Trigonal CdZn2BiSb from first principles

This crystal was modelled from CaZn2Bi2 (P-3m1) by replacing Ca by Cd, then making a 1 + 1 superlattice of Bi and Sb (0001) planes (on the ordered crystal's own axes).

How was it computed?
VASP relaxed the cell in r2SCAN, with PBE PAW potentials (Zn, Cd, Sb, Bi_d), a 450 eV cutoff, Gaussian smearing of 0.1 eV. That geometry also served for the hybrid HSE06 (VASP). A copy was also relaxed with PBEsol (VASP) and the machine-learned potential SevenNet-0.

Computing times, on virtual CPUs of a shared Intel Xeon server
Method | k-points | One run
r2SCAN (VASP) | 9×9×5 | not given
r2SCAN (GPAW) | 9×9×5 | 4.4 min on 2 CPUs
PBEsol (VASP) | 9×9×5 | not given
rSCAN (VASP) | 9×9×5 | not given
r2SCAN-L (VASP) | 9×9×5 | not given
HSE06 (VASP) | 8×8×6 | not given
SevenNet-0 | n/a | under 1 s on 1 CPU
One run is the wall time to compute the 5-atom cell from scratch, at fixed geometry with those k-points, plus any analysis of its bands, orbitals and charges, which differs between methods. HSE06 (VASP) takes its exact exchange from every second k-point along each axis.

HSE06 tends to make a metal's bands too wide and its moments too large, so a GGA is often nearer to measurement. The density of states is a broadened average over interpolated bands, and can be 20% or more from the value at the Fermi level itself.

Where are the atoms?
The crystal is trigonal (P3m1). Its primitive cell in JSON:
{"lattice_angstrom": [[4.3564, 0.0, 0.0], [-2.1782, 3.7727, 0.0], [0.0, 0.0, 7.6199]], "species": ["Cd", "Zn", "Zn", "Sb", "Bi"], "fractional": [[0.0, 0.0, 0.9867], [0.3333, 0.6667, 0.4038], [0.6667, 0.3333, 0.6122], [0.3333, 0.6667, 0.7587], [0.6667, 0.3333, 0.2385]]}

What does the calculation predict?
Property | Method and value
Formation energy (eV/atom) | r2SCAN gives 0.036, PBEsol gives 0.084, SevenNet-0 gives 0.036
Volume per atom (Å³) | r2SCAN gives 25.05, PBEsol gives 24.30, SevenNet-0 gives 25.87
Density of states within 0.4 eV of E_F (states/eV per atom) | r2SCAN gives 0.28, HSE06 gives 0.23, PBEsol gives 0.32

It has no band gap in r2SCAN. It has none in HSE06 either.

What is known of its stability?
At 0 K, SevenNet-0 finds almost no stiffness against one strain. In r2SCAN it is unstable against its elements.